Crystal record: TiSnGe4Si2O16 (Pmm2)

TiSnGe4Si2O16 was modelled from SnGe2SiO8 (Imm2; itself made from SnO2 by substitution) by rearranging the Si and Ge atoms into a pattern of space group Pmmn, then replacing 50% of the Sn by Ti in an ordered pattern.

We optimised the atoms and lattice with plane-wave r2SCAN in VASP, keeping the symmetry. We then ran the hybrid HSE06 (VASP) on the result.

Computing times, on virtual CPUs of a shared Intel Xeon server
Method | k-points | One run
r2SCAN (VASP) | 4×3×3 | not given
r2SCAN (GPAW) | 4×3×3 | 13 min on 8 CPUs
SCAN (VASP) | 4×3×3 | not given
HSE06 (VASP) | 2×2×2 | not given
One run is the wall time to compute the 24-atom cell from scratch, at fixed geometry with those k-points, plus any analysis of its bands, orbitals and charges, which differs between methods.

The crystal is orthorhombic (Pmm2). Its primitive cell in fractional coordinates:
a, b, c = 5.778, 6.218, 6.302 Å; α, β, γ = 90°, 90°, 90°
O 0.7315 0.7008 0.5
O 0.245 0.2064 0
O 0.245 0.7936 0
O 0.7315 0.2992 0.5
O 0.4871 0.5 0.1875
O 0.0109 0 0.687
O 0.4871 0.5 0.8125
O 0.0109 0 0.313
O 0.2647 0.711 0.5
O 0.7577 0.1963 0
O 0.7577 0.8037 0
O 0.2647 0.289 0.5
O 0.4869 0 0.6886
O 0.0117 0.5 0.1812
O 0.0117 0.5 0.8188
O 0.4869 0 0.3114
Si 0.2479 0.5 0
Si 0.2555 0 0.5
Ge 0.7449 0 0.5
Ge 0.0047 0 0
Ge 0.4939 0.5 0.5
Ge 0.7492 0.5 0
Ti 0.4944 0 0
Sn 0.0024 0.5 0.5

Band gap (eV): r2SCAN gives 2.20, HSE06 gives 3.50
Formation energy (eV/atom): r2SCAN gives −2.254
Volume per atom (Å³): r2SCAN gives 9.43
Harmonic-mean electron mass (m_e): r2SCAN gives 1.358

In r2SCAN the gap is direct in this ordered cell; the valence edge is mainly O p; the conduction edge is mainly Ti d. Local-orbital PBEsol+U in the program SIESTA disagrees on the harmonic-mean electron mass, giving 0.454 m_e.

At 0 K, the machine-learned potential MACE-MPA-0 finds no imaginary vibration at the zone centre.